Relaxed structures: TeO2

In a sheet of TeO2, every Te atom was replaced by Ti, Se or Hf. Each began in the structure of TeO2, and the atoms and the in-plane lattice relaxed within its symmetry.

A sheet of TeO2, relaxed in PBE (Quantum ESPRESSO) (doubtful):
12
Lattice="5.4238 0 0 0 5.7797 0 0 0 17.1058" pbc="T T F"
O 1.11 2.442 6.497
O 1.602 5.332 6.497
Te 0.169 0.725 7.115
Te 2.543 3.614 7.115
O 3.499 1.939 8.171
O 4.637 4.829 8.171
O 0.787 0.951 8.935
O 1.925 3.84 8.935
Te 2.88 2.165 9.991
Te 5.255 5.055 9.991
O 3.821 0.448 10.609
O 4.314 3.338 10.609

A sheet of TiO2, relaxed in PBE (Quantum ESPRESSO) (doubtful):
12
Lattice="5.6637 0 0 0 6.2562 0 0 0 16.3223" pbc="T T F"
O 1.416 0 6.238
O 1.416 3.128 6.238
Ti 1.078 1.564 7.126
Ti 1.754 4.692 7.126
O 5.028 1.564 7.772
O 3.468 4.692 7.772
O 2.196 1.564 8.551
O 0.636 4.692 8.551
Ti 3.91 1.564 9.197
Ti 4.586 4.692 9.197
O 4.248 0 10.085
O 4.248 3.128 10.085

A sheet of HfO2, relaxed in PBE (Quantum ESPRESSO) (doubtful):
12
Lattice="4.8381 0 0 0 5.8552 0 0 0 16.5356" pbc="T T F"
O 1.049 2.538 6.149
O 1.37 5.466 6.149
Hf 0.262 0.987 7.025
Hf 2.157 3.915 7.025
O 3.393 2.118 7.671
O 3.864 5.046 7.671
O 0.974 0.809 8.864
O 1.445 3.737 8.864
Hf 2.681 1.94 9.51
Hf 4.576 4.868 9.51
O 3.468 0.389 10.387
O 3.79 3.317 10.387
